Relaxed structures: Pb4S3Se

In Pb4S3Se at 1.5 GPa, every Pb atom was replaced by Sn or Hg. Each began in the structure of Pb4S3Se, and the atoms and the lattice relaxed at 1.5 GPa within its symmetry.

Sn4S3Se (R-3m), at 1.5 GPa, relaxed in PBE (VASP):
{"group": "R-3m", "cell": {"a": 4.136, "c": 40.497}, "sites": [["S", "3b", 0, 0, 0.5], ["S", "6c", 0, 0, 0.2483], ["Se", "3a", 0, 0, 0], ["Sn", "6c", 0, 0, 0.1259], ["Sn", "6c", 0, 0, 0.3776]]}

Hg4S3Se (R-3m), at 1.5 GPa, relaxed in PBE (VASP):
{"group": "R-3m", "cell": {"a": 3.95, "c": 38.826}, "sites": [["Hg", "6c", 0, 0, 0.1261], ["Hg", "6c", 0, 0, 0.3778], ["S", "3b", 0, 0, 0.5], ["S", "6c", 0, 0, 0.2485], ["Se", "3a", 0, 0, 0]]}
